Relaxed structures: Fe2Al

The outermost plane of Fe on both faces of a (0001) film of Fe2Al was replaced by Cr, Mn or Co. The film has 12 atoms in its cell. They relaxed, at the in-plane lattice that an earlier step gave it.

A (0001) film of Fe2Al, about 10 Å thick ({111} on the underlying cubic axes), spin-polarized, relaxed in PBEsol:
12
Lattice="4.005 0 0 -2.0025 3.4684 0 0 0 22.5482" pbc="T T F"
Fe 2.002 1.156 6.886
Al 0 0 7.383
Fe 0 2.312 8.285
Fe 2.002 1.156 9.135
Al 0 0 10.001
Fe 0 2.312 10.949
Fe 2.002 1.156 11.599
Al 0 0 12.548
Fe 0 2.312 13.414
Fe 2.002 1.156 14.263
Al 0 0 15.165
Fe 0 2.312 15.662

A (0001) film of Fe2Al, about 10 Å thick ({111} on the underlying cubic axes), with Cr for the outermost Fe, spin-polarized, relaxed in PBEsol:
12
Lattice="4.005 0 0 -2.0025 3.4684 0 0 0 21.79" pbc="T T F"
Cr 2.002 1.156 6.116
Al 0 0 7.084
Fe 0 2.312 8.093
Fe 2.002 1.156 8.676
Al 0 0 9.622
Fe 0 2.312 10.559
Fe 2.002 1.156 11.231
Al 0 0 12.168
Fe 0 2.312 13.114
Fe 2.002 1.156 13.697
Al 0 0 14.706
Cr 0 2.312 15.674

A (0001) film of Fe2Al, about 10 Å thick ({111} on the underlying cubic axes), with Mn for the outermost Fe, spin-polarized, relaxed in PBEsol:
12
Lattice="4.005 0 0 -2.0025 3.4684 0 0 0 21.79" pbc="T T F"
Mn 2.002 1.156 6.25
Al 0 0 7.099
Fe 0 2.312 8.005
Fe 2.002 1.156 8.699
Al 0 0 9.635
Fe 0 2.312 10.588
Fe 2.002 1.156 11.202
Al 0 0 12.155
Fe 0 2.312 13.091
Fe 2.002 1.156 13.785
Al 0 0 14.691
Mn 0 2.312 15.539

A (0001) film of Fe2Al, about 10 Å thick ({111} on the underlying cubic axes), with Co for the outermost Fe, spin-polarized, relaxed in PBEsol:
12
Lattice="4.005 0 0 -2.0025 3.4684 0 0 0 21.79" pbc="T T F"
Co 2.002 1.156 6.515
Al 0 0 6.969
Fe 0 2.312 8.028
Fe 2.002 1.156 8.736
Al 0 0 9.611
Fe 0 2.312 10.541
Fe 2.002 1.156 11.249
Al 0 0 12.179
Fe 0 2.312 13.054
Fe 2.002 1.156 13.762
Al 0 0 14.821
Co 0 2.312 15.275
